In2SbSe (P4/mmm)

In2SbSe was derived from In2SbTe (P4/mmm) by replacing Te by Se.

How was it computed?
Structure relaxed by r2SCAN in our DFT code. Relaxed separately: the hybrid HSE06 (our DFT code), PBEsol (VASP) and the machine-learned potential PET-OMAD-S.

Computing times, on virtual CPUs of a shared AMD EPYC server
Method | k-points | One run
r2SCAN (our DFT code) | 8×8×6 | 28 s on 1 CPU
r2SCAN (VASP) | 8×8×6 | not given
PBEsol (VASP) | 8×8×6 | not given
MS2 (GPAW) | 8×8×6 | not given
TM (VASP) | 8×8×6 | not given
HISS (our DFT code) | 7×7×5 | 43 s on 2 CPUs
HSE06 (our DFT code) | 7×7×5 | 43 s on 2 CPUs
PET-OMAD-S | n/a | under 1 s on 1 CPU
One run is the wall time to compute the 4-atom cell from scratch, at fixed geometry with those k-points, plus any analysis of its bands, orbitals and charges, which differs between methods.

The Fermi velocity is from interpolated bands, which at times puts it 10 to 20% too low. HSE06 tends to make a metal's bands too wide and its moments too large, so a GGA is often nearer to measurement. The density of states is a broadened average over interpolated bands, and can be 20% or more from the value at the Fermi level itself. A review of the runs doubts the highest phonon at Γ from HSE06 (our DFT code) and HISS (our DFT code), as the k-mesh, or the interpolation on it, may be too coarse.

Where are the atoms?
Tetragonal, P4/mmm (No. 123), with a = 4.232 Å, c = 5.920 Å
In 1a (0, 0, 0), 1d (1/2, 1/2, 1/2)
Sb 1b (0, 0, 1/2)
Se 1c (1/2, 1/2, 0)

What does the calculation predict?
Property | r2SCAN | HSE06 | PBEsol | PET-OMAD-S
Formation energy (eV/atom) | −0.360 | −0.293 | −0.259 | −0.246
Volume per atom (Å³) | 26.51 | 26.40 | 25.90 | 25.77
Bulk modulus (GPa) | n/a | 58 | 59 | 55
Density of states at E_F (states/eV per atom) | 0.31 | 0.30 | 0.33 | n/a
Shear modulus (GPa) | n/a | 28 | 28 | 25
Debye temperature from elasticity (K) | n/a | 228 | 226 | 214
Highest phonon at Γ (cm⁻¹) | 164 | n/a | 167 | 159
Mean Fermi velocity (10⁵ m/s) | 10.0 | 10.1 | 9.7 | n/a

It has no band gap in r2SCAN. It has none in HISS or HSE06 either.

What is known of its stability?
At 0 K, PBEsol finds no imaginary vibration at the zone centre, though PET-OMAD-S finds a vibration that is very soft or unstable.